Crystal record: PtAu3B4 (C222)

PtAu3B4 was derived from PtB (I4/mmm) by replacing 75% of the Pt by Au in an ordered pattern.

r2SCAN: meta-GGA DFT (VASP), gave the structure
PBEsol: plane-wave DFT (VASP), relaxed for itself

Computing times, on virtual CPUs of a shared Intel Xeon server
Method | k-points | One run
r2SCAN (VASP) | 8×8×7 | 4.9 min on 1 CPU
PBEsol (VASP) | 8×8×7 | 2.1 min on 1 CPU
MVS (VASP) | 8×8×7 | 4.1 min on 2 CPUs
One run is the wall time to compute the 8-atom cell from scratch, at fixed geometry with those k-points, plus any analysis of its bands, orbitals and charges, which differs between methods.

Optical values are for the mean permittivity over polarisations, from direct transitions, broadened by 0.1 eV or more, and lack excitons, local fields and phonons. They have a k-mesh of their own (12×12×12), which can leave them a few per cent off. Free electrons have Gaussian fillings of 0.2 eV here, and an assumed damping of 0.1 eV. In tests on known metals, the reflectance of orange or red light was typically 5 points off, but up to 30 in coloured ones such as copper and gold. In tests on known crystals, the index and extinction at 193 nm were typically 0.1 off, and at times 0.6. The density of states is a broadened average over interpolated bands, and can be 20% or more from the value at the Fermi level itself.

The crystal is orthorhombic (C222). Its primitive cell in POSCAR format:
PtAu3B4
1.0
-2.898 -3.4117 0
-2.898 3.4117 0
0 0 -5.7993
B Pt Au
4 1 3
Direct
0.8658 0.1094 0.0111
0.3906 0.6342 0.4889
0.1342 0.8906 0.0111
0.6094 0.3658 0.4889
0.5 0 0.25
0 0.5 0.75
0.5 0 0.75
0 0.5 0.25

Property | Method and value
Formation energy (eV/atom) | r2SCAN gives 0.341, PBEsol gives 0.355
Volume per atom (Å³) | r2SCAN gives 14.33, PBEsol gives 14.07
Reflectance at 589 nm (%) | r2SCAN gives 37.6, PBEsol gives 34.9
Refractive index at 589 nm | r2SCAN gives 1.41, PBEsol gives 1.83
Extinction coefficient at 193 nm | r2SCAN gives 1.67, PBEsol gives 1.68
Density of states within 0.4 eV of E_F (states/eV per atom) | r2SCAN gives 0.26, PBEsol gives 0.27

It has no band gap in r2SCAN, and the states at the Fermi level are mainly Au d, B p and Pt d.

In r2SCAN it is unstable against its elements.